Ni6As2P (P-6)

Ni6As2P was derived from Ru2P (P-62m; itself made from Fe2P by substitution) by replacing Ru by Ni, then replacing 66.7% of the P by As in an ordered pattern.

PBEsol: plane-wave DFT (Quantum ESPRESSO), gave the structure
MACE-MPA-0: machine-learned potential, relaxed for itself
PW91: plane-wave DFT (VASP), relaxed for itself

Computing times, on virtual CPUs of a shared server
Method | k-points | One run
PBEsol (Quantum ESPRESSO) | 7×7×10 | 92 s on 8 CPUs
PW91 (VASP) | 7×7×10 | not given
r2SCAN (VASP) | 7×7×10 | not given
MACE-MPA-0 | n/a | under 1 s on 1 CPU
One run is the wall time to compute the 9-atom cell from scratch, at fixed geometry with those k-points, plus any analysis of its bands, orbitals and charges, which differs between methods.

The density of states is a broadened average over interpolated bands, and can be 20% or more from the value at the Fermi level itself. The properties listed below are for a state with no moment on Ni. The formation energy's elemental references include orthorhombic P.

Formation energy (eV/atom): PBEsol gives −0.335, MACE-MPA-0 gives −0.314, PW91 gives −0.314
Volume per atom (Å³): PBEsol gives 11.74, MACE-MPA-0 gives 12.19, PW91 gives 12.28
Bulk modulus (GPa): MACE-MPA-0 gives 159
Density of states within 0.4 eV of E_F (states/eV per atom): PBEsol gives 0.57, PW91 gives 0.60

It has no band gap in PBEsol, and the states at the Fermi level are mainly Ni d.

At 0 K, MACE-MPA-0 finds no imaginary vibration in a supercell of 18 atoms. Its PBEsol energy of mixing from Ni2P and Ni2As in the P-62m structure is +4 meV/atom.

data_Ni6As2P
_symmetry_space_group_name_H-M 'P-6'
_symmetry_Int_Tables_number 174
_cell_length_a 5.952
_cell_length_b 5.952
_cell_length_c 3.445
_cell_angle_alpha 90
_cell_angle_beta 90
_cell_angle_gamma 120
loop_
_atom_site_label
_atom_site_fract_x
_atom_site_fract_y
_atom_site_fract_z
As1 0.6667 0.3333 0
P1 0.3333 0.6667 0
As2 0 0 0.5
Ni1 0.0374 0.6075 0.5
Ni2 0.0107 0.2666 0